Relaxed structures: Ni4Al

Films of Ni4Al with (001) faces were cut to different thicknesses. Each has the bulk's composition, and bare surfaces. Indices refer to the conventional cell of the ordered crystal (Imma). The in-plane lattice was held at the bulk's, and all atoms relaxed.

The (001) surface of Ni4Al (Imma), 5.9 Å film, spin-polarized, relaxed in r2SCAN:
10
Lattice="4.885 0 0 0 3.7876 0 0 0 17.6739" pbc="T T F"
Ni 2.456 1.894 6.529
Ni 4.872 1.894 6.529
Ni 1.221 0 7.574
Al 3.664 0 7.602
Ni 0 1.894 8.837
Ni 2.442 1.894 8.837
Al 1.221 0 10.072
Ni 3.664 0 10.1
Ni 0.013 1.894 11.145
Ni 2.429 1.894 11.145

The (001) surface of Ni4Al (Imma), 5.9 Å film, spin-polarized, relaxed in PBEsol:
10
Lattice="4.8546 0 0 0 3.7926 0 0 0 17.6739" pbc="T T F"
Ni 2.432 1.896 6.548
Ni 4.85 1.896 6.548
Ni 1.214 0 7.565
Al 3.641 0 7.609
Ni 0 1.896 8.837
Ni 2.427 1.896 8.837
Al 1.214 0 10.065
Ni 3.641 0 10.109
Ni 0.005 1.896 11.126
Ni 2.423 1.896 11.126

The (001) surface of Ni4Al (Imma), 11.9 Å film, spin-polarized, relaxed in r2SCAN:
20
Lattice="4.885 0 0 0 3.7876 0 0 0 23.6052" pbc="T T F"
Ni 2.457 1.894 6.515
Ni 4.87 1.894 6.515
Ni 1.221 0 7.575
Al 3.664 0 7.595
Ni 0.006 1.894 8.821
Ni 2.437 1.894 8.821
Al 1.221 0 10.082
Ni 3.664 0 10.084
Ni 2.47 1.894 11.17
Ni 4.858 1.894 11.17
Ni 2.47 0 12.435
Ni 4.858 0 12.435
Al 1.221 1.894 13.523
Ni 3.664 1.894 13.521
Ni 0.006 0 14.784
Ni 2.437 0 14.784
Ni 1.221 1.894 16.03
Al 3.664 1.894 16.011
Ni 2.457 0 17.091
Ni 4.87 0 17.091

The (001) surface of Ni4Al (Imma), 17.8 Å film, spin-polarized, relaxed in r2SCAN:
30
Lattice="4.885 0 0 0 3.7876 0 0 0 29.5365" pbc="T T F"
Ni 2.456 1.894 6.502
Ni 4.872 1.894 6.502
Ni 1.221 0 7.562
Al 3.664 0 7.581
Ni 0.005 1.894 8.81
Ni 2.437 1.894 8.81
Al 1.221 0 10.068
Ni 3.664 0 10.07
Ni 2.47 1.894 11.159
Ni 4.858 1.894 11.159
Ni 2.469 0 12.42
Ni 4.859 0 12.42
Al 1.221 1.894 13.519
Ni 3.664 1.894 13.514
Ni 0 0 14.768
Ni 2.442 0 14.768
Ni 1.221 1.894 16.022
Al 3.664 1.894 16.017
Ni 0.026 0 17.117
Ni 2.416 0 17.117
Ni 0.027 1.894 18.377
Ni 2.415 1.894 18.377
Ni 1.221 0 19.466
Al 3.664 0 19.469
Ni 2.448 1.894 20.726
Ni 4.88 1.894 20.726
Al 1.221 0 21.956
Ni 3.664 0 21.975
Ni 0.013 1.894 23.034
Ni 2.429 1.894 23.034

The (001) surface of Ni4Al (Imma), 17.8 Å film, spin-polarized, relaxed in PBEsol:
30
Lattice="4.8546 0 0 0 3.7926 0 0 0 29.5365" pbc="T T F"
Ni 2.43 1.896 6.546
Ni 4.852 1.896 6.546
Ni 1.214 0 7.579
Al 3.641 0 7.609
Ni 0.004 1.896 8.837
Ni 2.423 1.896 8.837
Al 1.214 0 10.083
Ni 3.641 0 10.101
Ni 2.452 1.896 11.17
Ni 4.83 1.896 11.17
Ni 2.449 0 12.431
Ni 4.833 0 12.431
Al 1.214 1.896 13.526
Ni 3.641 1.896 13.507
Ni 0 0 14.768
Ni 2.427 0 14.768
Ni 1.214 1.896 16.029
Al 3.641 1.896 16.011
Ni 0.022 0 17.106
Ni 2.405 0 17.106
Ni 0.025 1.896 18.367
Ni 2.402 1.896 18.367
Ni 1.214 0 19.435
Al 3.641 0 19.453
Ni 2.431 1.896 20.699
Ni 4.851 1.896 20.699
Al 1.214 0 21.927
Ni 3.641 0 21.957
Ni 0.003 1.896 22.991
Ni 2.424 1.896 22.991
